Tetragonal Hf3TaC4 from first principles

The starting structure is that of HfC (Fm-3m), with 1/4 of the Hf replaced by Ta in one ordered arrangement.

How was it computed?
The geometry is from r2SCAN (500 eV cutoff) under symmetry constraints. Values from PBEsol follow a separate relaxation.

Computing times, on virtual CPUs of a shared AMD EPYC server
Method | k-points | One run
r2SCAN | 11×11×11 | 80 s on 1 CPU
PBEsol | 11×11×11 | 60 s on 1 CPU
r2SCAN+SOC | 11×11×11 | 89 s on 2 CPUs
HSE06 | 9×9×9 | 32 s on 12 CPUs
One run is the wall time to compute the 8-atom cell from scratch, at fixed geometry with those k-points, plus any analysis of its bands, orbitals and charges, which differs between methods.

The formation energy's elemental references include diamond-cubic C. The resistivity is only the part that phonons cause in a perfect, ordered crystal, by the Boltzmann equation with harmonic phonons and no thermal expansion. In tests, half of 74 compounds measured 1.1 to 2 times r2SCAN's value, or 1.2 to 2.1 times PBEsol's, in part from their defects. A quarter measured more, carbides often several times as much, and a few about a third less than was computed. Spin-orbit coupling is left out, and can matter with Hf or Ta: in tests with Ta, W, Re, Ir and Pt, leaving it out put the resistivity 4 to 36% low. The mean over directions is the inverse of the mean conductivity, and is near a polycrystal's value.

What does the calculation predict?
Formation energy (eV/atom): r2SCAN gives −1.068, PBEsol gives −0.951
Volume per atom (Å³): r2SCAN gives 12.08, PBEsol gives 11.84
Resistivity from phonons at 300 K (mean over directions), in μΩ cm: r2SCAN gives 15.1, PBEsol gives 13.9
Bulk modulus (GPa): PBEsol gives 274

It has no band gap in r2SCAN, and the states at the Fermi level are mainly C p, Hf d and Ta d. It has none in HSE06 either.

What has been measured?
A sample of this composition has been made, with a cell that fits Fm-3m (Deadmore, 1966).

What is known of its stability?
At 0 K, r2SCAN finds no imaginary vibration in a supercell of 512 atoms.

Where are the atoms?
The crystal is tetragonal, I4/mmm (No. 139), with a = 4.591 Å, c = 9.169 Å. Its sites are C 4c (0, 1/2, 0), 4e (0, 0, 0.254); Hf 4d (0, 1/2, 1/4), 2a (0, 0, 0); Ta 2b (0, 0, 1/2).